Crystal record: AuAg2In (P3m1)

The starting structure is that of Ag (P6_3/mmc), with 1/4 of the Ag replaced by Au and 1/4 of the Ag replaced by In in one ordered arrangement.

Method
We optimised the atoms and lattice with plane-wave PBE in VASP, keeping the symmetry. For comparison we relaxed it with the machine-learned potential PET-OMat-S.

Computing times, on virtual CPUs of a shared server
Method | k-points | One run
PBE (VASP) | 13×13×4 | not given
r2SCAN+D3(BJ) (GPAW) | 13×13×4 | 5 min on 2 CPUs
PET-OMat-S | n/a | under 1 s on 1 CPU
One run is the wall time to compute the 4-atom cell from scratch, at fixed geometry with those k-points, plus any analysis of its bands, orbitals and charges, which differs between methods.

The density of states is a broadened average over interpolated bands, and can be 20% or more from the value at the Fermi level itself. The Fermi velocity is from interpolated bands, which at times puts it 10 to 20% too low.

Structure
Trigonal, P3m1 (No. 156), with a = 3.086 Å, c = 9.429 Å
Ag 1a (0, 0, 0.117), 1b (1/3, 2/3, 0.875)
In 1b (1/3, 2/3, 0.377)
Au 1a (0, 0, 0.630)

Properties
Property | PBE | PET-OMat-S
Formation energy (eV/atom) | 0.009 | −0.005
Volume per atom (Å³) | 19.44 | 19.62
Bulk modulus (GPa) | n/a | 68
Density of states at E_F (states/eV per atom) | 0.27 | n/a
Highest phonon at Γ (cm⁻¹) | 151 | 153
Mean Fermi velocity (10⁵ m/s) | 9.2 | n/a

It has no band gap in PBE. With 17×17×5 k-points in place of 13×13×4, PBE gives a density of states at E_F of 0.23 states/eV per atom and a mean Fermi velocity of 10.3 × 10⁵ m/s.

Stability
At 0 K, PBE finds no imaginary vibration at the zone centre.